Rb2LiBiCl6 (P4/mmm)

This crystal was derived from Rb2AgBiCl6 (P4/mmm; itself made from CsCdCl3 by substitution) by replacing Ag by Li.

How was it computed?
PBE: plane-wave DFT (VASP), gave the structure
PET-MAD-S 1.6: machine-learned potential, relaxed for itself

Computing times, on virtual CPUs of a shared server
Method | k-points | One run
PBE (VASP) | 6×6×3 | 4.9 min on 1 CPU
PET-MAD-S 1.6 | n/a | under 1 s on 1 CPU
One run is the wall time to compute the 10-atom cell from scratch, at fixed geometry with those k-points, plus any analysis of its bands, orbitals and charges, which differs between methods.

A machine-learned potential finds that this structure, once disturbed, distorts and gains at least 31 meV per atom. Spin-orbit coupling is left out of the properties listed below, though the crystal holds Bi.

Where are the atoms?
data_Rb2LiBiCl6
_symmetry_space_group_name_H-M 'P4/mmm'
_symmetry_Int_Tables_number 123
_cell_length_a 5.384
_cell_length_b 5.384
_cell_length_c 11.151
_cell_angle_alpha 90
_cell_angle_beta 90
_cell_angle_gamma 90
loop_
_atom_site_label
_atom_site_fract_x
_atom_site_fract_y
_atom_site_fract_z
Cl1 0.5 0.5 0.2403
Cl2 0 0.5 0
Cl3 0 0.5 0.5
Rb1 0 0 0.3189
Li1 0.5 0.5 0.5
Bi1 0.5 0.5 0

Li has 6 Cl at 2.69 to 2.90 Å; Bi has 6 Cl at 2.68 to 2.69 Å.

What does the calculation predict?
Property | PBE | PET-MAD-S 1.6
Band gap (eV) | 1.54 | n/a
Formation energy (eV/atom) | −1.540 | −1.759
Volume per atom (Å³) | 32.32 | 30.50
Bulk modulus (GPa) | n/a | 22
Harmonic-mean electron mass (m_e) | 0.236 | n/a
Harmonic-mean hole mass (m_e) | 2.08 | n/a

In PBE the gap is direct; the valence edge is mainly Cl p; the conduction edge is mainly Bi p.

What is known of its stability?
At 0 K, PET-MAD-S 1.6 finds a vibration that is very soft or unstable.